Monoclinic AgCuCr2O4 from first principles

The starting structure is that of AgCrO2 (R-3m), with half of the Ag replaced by Cu in one ordered arrangement.

Quantum ESPRESSO relaxed the cell in PBEsol, with GBRV 1.5 ultrasoft PBEsol pseudopotentials, cutoffs of 50 Ry for the orbitals and 400 Ry for the density, and Gaussian smearing of 0.02 eV. That geometry also served for the hybrid r2SCAN0 (VASP), PBE+rVV10L+U (VASP; U = 3 eV on Cr d, U = 4 eV on Cu d) and all-electron WC+U (FLEUR; U = 3 eV on Cr 3d (fully localised limit, J = 0)).

Computing times, on virtual CPUs of a shared server
Method | k-points | One run
PBEsol (Quantum ESPRESSO) | 9×5×9 | 3.2 min on 12 CPUs
PBE+rVV10L+U (VASP) | 9×5×9 | not given
WC+U (FLEUR) | 9×5×9 | not given
r2SCAN (VASP) | 9×5×9 | not given
r2SCAN0 (VASP) | 5×3×5 | not given
One run is the wall time to compute the 8-atom cell from scratch, at fixed geometry with those k-points, plus any analysis of its bands, orbitals and charges, which differs between methods.

The spins were started parallel, and another order may lie lower.

The crystal is monoclinic (C2/m). Its primitive cell in fractional coordinates:
a, b, c = 2.969, 5.118, 6.143 Å; α, β, γ = 97.77°, 103.98°, 90°
O 0.34 0.4498 0.68
O 0.1721 0.0636 0.3442
O 0.8279 0.9364 0.6558
O 0.66 0.5502 0.32
Cr 0.7533 0.2533 0.5066
Cr 0.2467 0.7467 0.4934
Cu 0.5 0.5 0
Ag 0 0 0

Cr has 6 O at 1.96 to 2.00 Å.

Property | Method and value
Band gap (eV) | PBEsol gives 0.63, r2SCAN0 gives 4.15, PBE+rVV10L+U gives 1.80, WC+U gives 1.67
Formation energy (eV/atom) | PBEsol gives −1.376
Spin moment per atom (μB) | PBEsol gives 0.75, r2SCAN0 gives 0.75, PBE+rVV10L+U gives 0.75, WC+U gives 0.75
Volume per atom (Å³) | PBEsol gives 11.21
Harmonic-mean hole mass (m_e) | PBEsol gives 1.24

In PBEsol the valence edge is mainly Cr d.

At 0 K, the machine-learned potential SevenNet-l3i5+D3(BJ) finds no imaginary vibration in a supercell of 32 atoms.